Relaxed structures: Ru2NiCuAl2

A uniaxial stress strained Ru2NiCuAl2 along [100]. Positive strain is tensile. The atoms and the rest of the lattice relaxed, so that the only stress is the imposed one.

Ru2NiCuAl2 (P4mm), unstable to distortion according to a learned potential, relaxed in PBEsol (VASP):
{"group": "P4mm", "cell": {"a": 2.952, "c": 17.188}, "sites": [["Al", "1a", 0, 0, 0.0036], ["Al", "1a", 0, 0, 0.1686], ["Al", "1a", 0, 0, 0.3381], ["Al", "1a", 0, 0, 0.6629], ["Cu", "1a", 0, 0, 0.4921], ["Cu", "1a", 0, 0, 0.8341], ["Ni", "1b", 0.5, 0.5, 0.086], ["Ni", "1b", 0.5, 0.5, 0.4167], ["Ru", "1b", 0.5, 0.5, 0.2516], ["Ru", "1b", 0.5, 0.5, 0.5776], ["Ru", "1b", 0.5, 0.5, 0.7488], ["Ru", "1b", 0.5, 0.5, 0.9199]]}

Ru2NiCuAl2 (P4mm), -1% uniaxial strain along [100], relaxed in r2SCAN (VASP):
{"group": "Pmm2", "cell": {"a": 2.929, "b": 2.972, "c": 17.304}, "sites": [["Al", "1a", 0, 0, 0.0045], ["Al", "1a", 0, 0, 0.1687], ["Al", "1a", 0, 0, 0.3372], ["Al", "1a", 0, 0, 0.6627], ["Cu", "1a", 0, 0, 0.4914], ["Cu", "1a", 0, 0, 0.8346], ["Ni", "1d", 0.5, 0.5, 0.0865], ["Ni", "1d", 0.5, 0.5, 0.4156], ["Ru", "1d", 0.5, 0.5, 0.2512], ["Ru", "1d", 0.5, 0.5, 0.5776], ["Ru", "1d", 0.5, 0.5, 0.7485], ["Ru", "1d", 0.5, 0.5, 0.9214]]}

Ru2NiCuAl2 (P4mm), -1% uniaxial strain along [100], relaxed in PBEsol (VASP):
{"group": "Pmm2", "cell": {"a": 2.923, "b": 2.966, "c": 17.243}, "sites": [["Al", "1a", 0, 0, 0.0038], ["Al", "1a", 0, 0, 0.1685], ["Al", "1a", 0, 0, 0.3381], ["Al", "1a", 0, 0, 0.6629], ["Cu", "1a", 0, 0, 0.492], ["Cu", "1a", 0, 0, 0.8341], ["Ni", "1d", 0.5, 0.5, 0.0861], ["Ni", "1d", 0.5, 0.5, 0.4165], ["Ru", "1d", 0.5, 0.5, 0.2515], ["Ru", "1d", 0.5, 0.5, 0.5776], ["Ru", "1d", 0.5, 0.5, 0.7488], ["Ru", "1d", 0.5, 0.5, 0.9201]]}

Ru2NiCuAl2 (P4mm), -0.5% uniaxial strain along [100], relaxed in r2SCAN (VASP):
{"group": "Pmm2", "cell": {"a": 2.944, "b": 2.965, "c": 17.276}, "sites": [["Al", "1a", 0, 0, 0.0044], ["Al", "1a", 0, 0, 0.1688], ["Al", "1a", 0, 0, 0.3372], ["Al", "1a", 0, 0, 0.6628], ["Cu", "1a", 0, 0, 0.4914], ["Cu", "1a", 0, 0, 0.8346], ["Ni", "1d", 0.5, 0.5, 0.0864], ["Ni", "1d", 0.5, 0.5, 0.4158], ["Ru", "1d", 0.5, 0.5, 0.2512], ["Ru", "1d", 0.5, 0.5, 0.5776], ["Ru", "1d", 0.5, 0.5, 0.7485], ["Ru", "1d", 0.5, 0.5, 0.9213]]}

Ru2NiCuAl2 (P4mm), -0.5% uniaxial strain along [100], relaxed in PBEsol (VASP):
{"group": "Pmm2", "cell": {"a": 2.938, "b": 2.959, "c": 17.216}, "sites": [["Al", "1a", 0, 0, 0.0037], ["Al", "1a", 0, 0, 0.1685], ["Al", "1a", 0, 0, 0.3381], ["Al", "1a", 0, 0, 0.6629], ["Cu", "1a", 0, 0, 0.492], ["Cu", "1a", 0, 0, 0.8341], ["Ni", "1d", 0.5, 0.5, 0.086], ["Ni", "1d", 0.5, 0.5, 0.4166], ["Ru", "1d", 0.5, 0.5, 0.2516], ["Ru", "1d", 0.5, 0.5, 0.5776], ["Ru", "1d", 0.5, 0.5, 0.7488], ["Ru", "1d", 0.5, 0.5, 0.92]]}

Ru2NiCuAl2 (P4mm), +0.5% uniaxial strain along [100], relaxed in r2SCAN (VASP):
{"group": "Pmm2", "cell": {"a": 2.952, "b": 2.973, "c": 17.221}, "sites": [["Al", "1a", 0, 0, 0.3372], ["Al", "1a", 0, 0, 0.6627], ["Al", "1a", 0, 0, 0.8311], ["Al", "1a", 0, 0, 0.9959], ["Cu", "1a", 0, 0, 0.1655], ["Cu", "1a", 0, 0, 0.5084], ["Ni", "1d", 0.5, 0.5, 0.584], ["Ni", "1d", 0.5, 0.5, 0.9136], ["Ru", "1d", 0.5, 0.5, 0.0789], ["Ru", "1d", 0.5, 0.5, 0.2515], ["Ru", "1d", 0.5, 0.5, 0.4224], ["Ru", "1d", 0.5, 0.5, 0.7487]]}

Ru2NiCuAl2 (P4mm), +0.5% uniaxial strain along [100], relaxed in PBEsol (VASP):
{"group": "Pmm2", "cell": {"a": 2.946, "b": 2.967, "c": 17.16}, "sites": [["Al", "1a", 0, 0, 0.337], ["Al", "1a", 0, 0, 0.6619], ["Al", "1a", 0, 0, 0.8314], ["Al", "1a", 0, 0, 0.9965], ["Cu", "1a", 0, 0, 0.166], ["Cu", "1a", 0, 0, 0.5078], ["Ni", "1d", 0.5, 0.5, 0.5832], ["Ni", "1d", 0.5, 0.5, 0.9141], ["Ru", "1d", 0.5, 0.5, 0.0801], ["Ru", "1d", 0.5, 0.5, 0.2512], ["Ru", "1d", 0.5, 0.5, 0.4223], ["Ru", "1d", 0.5, 0.5, 0.7484]]}

Ru2NiCuAl2 (P4mm), +1% uniaxial strain along [100], relaxed in r2SCAN (VASP):
{"group": "Pmm2", "cell": {"a": 2.946, "b": 2.988, "c": 17.193}, "sites": [["Al", "1a", 0, 0, 0.3372], ["Al", "1a", 0, 0, 0.6627], ["Al", "1a", 0, 0, 0.8311], ["Al", "1a", 0, 0, 0.996], ["Cu", "1a", 0, 0, 0.1656], ["Cu", "1a", 0, 0, 0.5083], ["Ni", "1d", 0.5, 0.5, 0.5839], ["Ni", "1d", 0.5, 0.5, 0.9137], ["Ru", "1d", 0.5, 0.5, 0.0789], ["Ru", "1d", 0.5, 0.5, 0.2515], ["Ru", "1d", 0.5, 0.5, 0.4223], ["Ru", "1d", 0.5, 0.5, 0.7487]]}

Ru2NiCuAl2 (P4mm), +1% uniaxial strain along [100], relaxed in PBEsol (VASP):
{"group": "Pmm2", "cell": {"a": 2.94, "b": 2.982, "c": 17.133}, "sites": [["Al", "1a", 0, 0, 0.337], ["Al", "1a", 0, 0, 0.6619], ["Al", "1a", 0, 0, 0.8313], ["Al", "1a", 0, 0, 0.9967], ["Cu", "1a", 0, 0, 0.166], ["Cu", "1a", 0, 0, 0.5078], ["Ni", "1d", 0.5, 0.5, 0.5831], ["Ni", "1d", 0.5, 0.5, 0.9141], ["Ru", "1d", 0.5, 0.5, 0.0802], ["Ru", "1d", 0.5, 0.5, 0.2512], ["Ru", "1d", 0.5, 0.5, 0.4223], ["Ru", "1d", 0.5, 0.5, 0.7484]]}

Ru2NiCuAl2 (P4mm), +1% uniaxial strain along [100], other dimensions held, relaxed in r2SCAN (VASP):
{"group": "Pmm2", "cell": {"a": 2.958, "b": 2.988, "c": 17.25}, "sites": [["Al", "1a", 0, 0, 0.3372], ["Al", "1a", 0, 0, 0.6628], ["Al", "1a", 0, 0, 0.831], ["Al", "1a", 0, 0, 0.9961], ["Cu", "1a", 0, 0, 0.1656], ["Cu", "1a", 0, 0, 0.5083], ["Ni", "1d", 0.5, 0.5, 0.5839], ["Ni", "1d", 0.5, 0.5, 0.9137], ["Ru", "1d", 0.5, 0.5, 0.0789], ["Ru", "1d", 0.5, 0.5, 0.2516], ["Ru", "1d", 0.5, 0.5, 0.4222], ["Ru", "1d", 0.5, 0.5, 0.7487]]}

Ru2NiCuAl2 (P4mm), +1% uniaxial strain along [100], other dimensions held, relaxed in PBEsol (VASP):
{"group": "Pmm2", "cell": {"a": 2.952, "b": 2.982, "c": 17.188}, "sites": [["Al", "1a", 0, 0, 0.337], ["Al", "1a", 0, 0, 0.662], ["Al", "1a", 0, 0, 0.8313], ["Al", "1a", 0, 0, 0.9969], ["Cu", "1a", 0, 0, 0.1661], ["Cu", "1a", 0, 0, 0.5077], ["Ni", "1d", 0.5, 0.5, 0.5831], ["Ni", "1d", 0.5, 0.5, 0.9141], ["Ru", "1d", 0.5, 0.5, 0.0803], ["Ru", "1d", 0.5, 0.5, 0.2512], ["Ru", "1d", 0.5, 0.5, 0.4222], ["Ru", "1d", 0.5, 0.5, 0.7484]]}
